Trigonal Mo3S5Te from first principles

Mo3S5Te was built from Hf3S5Te (P31m; itself made from HfS2 by substitution) by replacing Hf by Mo.

How was it computed?
We optimised the atoms and lattice with plane-wave r2SCAN+rVV10 in our DFT code, keeping the symmetry. We then ran the hybrid HSE06 (our DFT code) on the result. For comparison we relaxed it with rVV10 (our DFT code).

Computing times, on virtual CPUs of a shared AMD EPYC server
Method | k-points | One run
r2SCAN+rVV10 (our DFT code) | 6×6×5 | 46 s on 1 CPU
rVV10 (our DFT code) | 6×6×5 | 31 s on 1 CPU
rSCAN (VASP) | 6×6×5 | not given
mTASK (VASP) | 6×6×5 | not given
HSE06 (our DFT code) | 3×3×3 | 55 s on 1 CPU
PBEsol+DMFT (w2dynamics) | 8×8×6 | not given
One run is the wall time to compute the 9-atom cell from scratch, at fixed geometry with those k-points, plus any analysis of its bands, orbitals and charges, which differs between methods. DMFT's k-points and times are for primitive cells, which can have fewer atoms, and one run covers its bands and all the iterations of its loop.

A machine-learned potential finds that this structure, once disturbed, distorts and gains at least 52 meV per atom. Spin-orbit coupling is left out of the properties listed below, though the crystal holds Te. The formation energy's elemental references include the S8 molecule.

Where are the atoms?
data_Mo3S5Te
_symmetry_space_group_name_H-M 'P31m'
_symmetry_Int_Tables_number 157
_cell_length_a 5.737
_cell_length_b 5.737
_cell_length_c 6.279
_cell_angle_alpha 90
_cell_angle_beta 90
_cell_angle_gamma 120
loop_
_atom_site_label
_atom_site_fract_x
_atom_site_fract_y
_atom_site_fract_z
S1 0 0.6591 0.2452
S2 0.3333 0.6667 0.7832
Te1 0 0 0.677
Mo1 0 0.2875 0.007

What does the calculation predict?
Property | r2SCAN+rVV10 | HSE06 | rVV10
Band gap (eV) | 0.65 | 1.14 | 0.47
Formation energy (eV/atom) | −0.743 | n/a | −0.659
Volume per atom (Å³) | 19.89 | n/a | 20.49
Bulk modulus (GPa) | n/a | n/a | 44

In r2SCAN+rVV10 the gap is indirect; the valence edge is mainly S p and Mo d; the conduction edge is mainly Mo d and S p. LDA in the program VASP disagrees on the volume per atom, giving 18.34 Å³. Dynamical mean-field theory (PBEsol+DMFT in w2dynamics; U = 3.2 eV and J = 0.53 eV on Mo d; a static U of 3 eV on S p and 2 eV on Te p) describes the paramagnet at 600 K. Such results depend on U and J, and a gap is typically 0.6 eV off. The paramagnet is an insulator, whose states are 60% Mo d just below the gap and 70% just above. It has a gap of about 0.4 eV and no large unscreened d moment.

What is known of its stability?
At 0 K, r2SCAN+rVV10 finds it unstable, with imaginary vibration at the zone centre (down to 73i cm⁻¹).